Computed properties of Cu3AsSe4 (Pc)

This crystal was derived from Cu3AsSe4 (I-42m) by rearranging the Cu and As atoms into a pattern of space group Pc.

How was it computed?
VASP relaxed the cell in r2SCAN, with PBE PAW potentials (Cu, As, Se), a 500 eV cutoff, Gaussian smearing of 0.1 eV. That geometry also served for the hybrid HSE06 (VASP). A copy was also relaxed with PBEsol (VASP).

Computing times, on virtual CPUs of a shared Intel Xeon server
Method | k-points | One run
r2SCAN (VASP) | 5×5×4 | not given
r2SCAN (GPAW) | 5×5×4 | 6.9 min on 8 CPUs
PBEsol (VASP) | 5×5×4 | not given
TM (VASP) | 5×5×4 | not given
HSE06 (VASP) | 6×6×4 | not given
One run is the wall time to compute the 16-atom cell from scratch, at fixed geometry with those k-points, plus any analysis of its bands, orbitals and charges, which differs between methods. HSE06 (VASP) takes its exact exchange from every second k-point along each axis.

HSE06 tends to make a metal's bands too wide and its moments too large, so a GGA is often nearer to measurement. The density of states is a broadened average over interpolated bands, and can be 20% or more from the value at the Fermi level itself.

What does the calculation predict?
Formation energy (eV/atom): r2SCAN gives −0.154, PBEsol gives −0.093
Volume per atom (Å³): r2SCAN gives 21.05, PBEsol gives 20.32
Density of states within 0.4 eV of E_F (states/eV per atom): r2SCAN gives 0.60, HSE06 gives 0.47, PBEsol gives 0.57

It has no band gap in r2SCAN, and the states at the Fermi level are mainly Cu d and Se p. It has none in HSE06 either.

What is known of its stability?
At 0 K, the machine-learned potential PET-MAD-S 1.6 finds no imaginary vibration in a supercell of 32 atoms. In r2SCAN another ordering, of space group Fmm2, lies 47 meV/atom lower.

Where are the atoms?
The crystal is monoclinic (Pc). Its primitive cell in extended XYZ format, in Å:
16
Lattice="2.9269 2.9269 -5.98 2.5497 2.5497 5.5952 5.3253 -5.3253 0" pbc="T T T"
Cu 5.509 5.187 -0.403
Cu 5.447 0.284 -0.11
Cu 2.815 -0.011 2.88
Cu 7.718 0.052 2.587
Cu 8.251 0.09 -3.193
Cu 7.946 -2.531 -0.203
As 2.605 0.662 -3.061
As 3.192 -2.852 -0.071
Se 6.441 -1.389 1.243
Se 4.671 1.498 -4.76
Se 4.068 3.911 -1.747
Se 4.029 -0.786 -1.77
Se 3.946 1.472 1.323
Se 6.923 -1.554 -4.346
Se 6.302 -3.859 -1.356
Se 6.929 1.415 -1.667